ZrWMoN2 (Cc)

The starting structure is that of Zr3N2 (R-3c), with 1/3 of the Zr replaced by Mo and 1/3 of the Zr replaced by W in one ordered arrangement.

How was it computed?
We optimised the atoms and lattice with plane-wave r2SCAN in our DFT code, keeping the symmetry. For comparison we relaxed it with PBEsol (our DFT code).

Computing times, on virtual CPUs of a shared AMD EPYC server
Method | k-points | One run
r2SCAN (our DFT code) | 7×7×6 | 1.7 min on 1 CPU
PBEsol (our DFT code) | 7×7×6 | 62 s on 1 CPU
LAK (VASP) | 7×7×6 | not given
HSE06 (our DFT code) | 7×7×6 | 1.7 min on 6 CPUs
PBEsol+DMFT (w2dynamics) | 8×8×6 | not given
One run is the wall time to compute the 10-atom cell from scratch, at fixed geometry with those k-points, plus any analysis of its bands, orbitals and charges, which differs between methods. DMFT's k-points and times are for primitive cells, which can have fewer atoms, and one run covers its bands and all the iterations of its loop.

The resistivity is only the part that phonons cause in a perfect, ordered crystal, by the Boltzmann equation with harmonic phonons and no thermal expansion. In tests, half of 74 compounds measured 1.1 to 2 times r2SCAN's value, or 1.2 to 2.1 times PBEsol's, in part from their defects. A quarter measured more, carbides often several times as much, and a few about a third less than was computed. Spin-orbit coupling is left out, and can matter with W: in tests with Ta, W, Re, Ir and Pt, leaving it out put the resistivity 4 to 36% low. The mean over directions is the inverse of the mean conductivity, and is near a polycrystal's value.

Where are the atoms?
The crystal is monoclinic, Cc (No. 9), with a = 8.883 Å, b = 5.251 Å, c = 5.994 Å, β = 119.0°. Its sites are N 4a (0.405, 0.263, 0.487), 4a (0.096, 0.240, 0.514); Zr 4a (0.499, 0.079, 0.249); Mo 4a (0.164, 0.079, 0.248); W 4a (0.336, 0.579, 0.252).

What does the calculation predict?
Property | r2SCAN | PBEsol
Formation energy (eV/atom) | −0.730 | −0.801
Volume per atom (Å³) | 12.23 | 12.00
Resistivity from phonons at 300 K (mean over directions), in μΩ cm | 56.5 | 53.5
Bulk modulus (GPa) | n/a | 302

It has no band gap in r2SCAN, and the states at the Fermi level are mainly Mo d and W d. It has none in HSE06 either. Dynamical mean-field theory (PBEsol+DMFT in w2dynamics; U = 3.7 eV and J = 0.53 eV on Mo d; a static U of 6 eV on N p) describes the paramagnet at 600 K. Such results depend on U and J, and some true Mott insulators stay metals. The paramagnet is a Fermi liquid. It has a mass enhancement of 1.1 and no large unscreened d moment.

What is known of its stability?
At 0 K, r2SCAN finds no imaginary vibration in a supercell of 80 atoms.